Relaxed structures: Zn2SSe

One point defect at a time was put into strained Zn2SSe: Zn vacancy (next to 3 S and 1 Se); F interstitial. The perfect cell has 36 atoms. Its lattice was held, and the atoms relaxed.

Zn2SSe (P3m1), under +3% of biaxial strain in the (0001) plane, relaxed in PBEsol (Quantum ESPRESSO):
{"group": "P3m1", "cell": {"a": 3.997, "c": 6.249}, "sites": [["S", "1c", "2/3", "1/3", 0.6198], ["Se", "1b", "1/3", "2/3", 0.1228], ["Zn", "1b", "1/3", "2/3", 0.5151], ["Zn", "1c", "2/3", "1/3", 0.9923]]}

A neutral Zn vacancy (next to 3 S and 1 Se) in Zn2SSe (P3m1), under +3% of biaxial strain in the (0001) plane, 36-atom cell, spin-polarized, relaxed in PBEsol (Quantum ESPRESSO):
{"group": "R3m", "cell": {"a": 11.992, "c": 18.748}, "sites": [["S", "9b", 0.2168, 0.4335, 0.4278], ["S", "9b", 0.2208, 0.1104, 0.4306], ["S", "9b", 0.2222, 0.4444, 0.7607], ["Se", "3a", 0, 0, 0.2634], ["Se", "3a", 0, 0, 0.6059], ["Se", "3a", 0, 0, 0.9272], ["Se", "18c", 0.0006, 0.3334, 0.9299], ["Zn", "3a", 0, 0, 0.0588], ["Zn", "3a", 0, 0, 0.3951], ["Zn", "9b", 0.2149, 0.1075, 0.555], ["Zn", "9b", 0.2212, 0.4424, 0.549], ["Zn", "9b", 0.2217, 0.1109, 0.2179], ["Zn", "18c", 0.0019, 0.3374, 0.0617]]}

A neutral F interstitial in Zn2SSe (P3m1), under +3% of biaxial strain in the (0001) plane, 36-atom cell, relaxed in PBEsol (Quantum ESPRESSO):
{"group": "R3m", "cell": {"a": 11.992, "c": 18.748}, "sites": [["F", "3a", 0, 0, 0.8002], ["S", "9b", 0.0988, 0.5494, 0.5434], ["S", "9b", 0.1064, 0.5532, 0.2043], ["S", "9b", 0.1108, 0.5554, 0.8718], ["Se", "9b", 0.2202, 0.1101, 0.3754], ["Se", "9b", 0.2202, 0.4404, 0.3705], ["Se", "9b", 0.2217, 0.4434, 0.7075], ["Zn", "9b", 0.1089, 0.5544, 0.6658], ["Zn", "9b", 0.1098, 0.2196, 0.3287], ["Zn", "9b", 0.1102, 0.2204, 0.6606], ["Zn", "9b", 0.197, 0.0985, 0.8342], ["Zn", "9b", 0.2167, 0.1083, 0.5069], ["Zn", "9b", 0.2181, 0.1091, 0.1719]]}
